Computed properties of Zn3CuO (Pm-3m)

Zn3CuO was derived from Ni3CuO (Pm-3m) by replacing Ni by Zn.

How was it computed?
VASP relaxed the cell in PBEsol, with PBE PAW potentials (O, Cu, Zn), a 520 eV cutoff, Gaussian smearing of 0.1 eV. That geometry also served for the hybrid HSE06 (VASP). A copy was also relaxed with the machine-learned potential PET-OMat-S and r2SCAN (VASP).

Computing times, on virtual CPUs of a shared Intel Xeon server
Method | k-points | One run
PBEsol (VASP) | 9×9×9 | 29 s on 1 CPU
r2SCAN (VASP) | 9×9×9 | 1.8 min on 1 CPU
HSE06 (VASP) | 8×8×8 | 7.7 min on 16 CPUs
PET-OMat-S | n/a | under 1 s on 1 CPU
One run is the wall time to compute the 5-atom cell from scratch, at fixed geometry with those k-points, plus any analysis of its bands, orbitals and charges, which differs between methods. HSE06 (VASP) takes its exact exchange from every second k-point along each axis.

A machine-learned potential finds that this structure, once disturbed, distorts and gains at least 326 meV per atom. HSE06 tends to make a metal's bands too wide and its moments too large, so a GGA is often nearer to measurement. The density of states is a broadened average over interpolated bands, and can be 20% or more from the value at the Fermi level itself.

Where are the atoms?
data_Zn3CuO
_symmetry_space_group_name_H-M 'Pm-3m'
_symmetry_Int_Tables_number 221
_cell_length_a 4.063
_cell_length_b 4.063
_cell_length_c 4.063
_cell_angle_alpha 90
_cell_angle_beta 90
_cell_angle_gamma 90
loop_
_atom_site_label
_atom_site_fract_x
_atom_site_fract_y
_atom_site_fract_z
O1 0.5 0.5 0.5
Zn1 0 0.5 0.5
Cu1 0 0 0

What does the calculation predict?
Property | PBEsol | HSE06 | PET-OMat-S | r2SCAN
Formation energy (eV/atom) | −0.047 | n/a | n/a | −0.089
Volume per atom (Å³) | 13.42 | n/a | 14.13 | 13.49
Bulk modulus (GPa) | 106 | n/a | 90 | n/a
Density of states at E_F (states/eV per atom) | 0.26 | 0.15 | n/a | 0.22
Shear modulus (GPa) | 19 | n/a | 10 | n/a
Debye temperature from elasticity (K) | 240 | n/a | 175 | n/a

It has no band gap in PBEsol. It has none in HSE06 either.

What is known of its stability?
At 0 K, BEEF-vdW in the program VASP finds it unstable, with imaginary vibration at the zone centre (down to 143i cm⁻¹).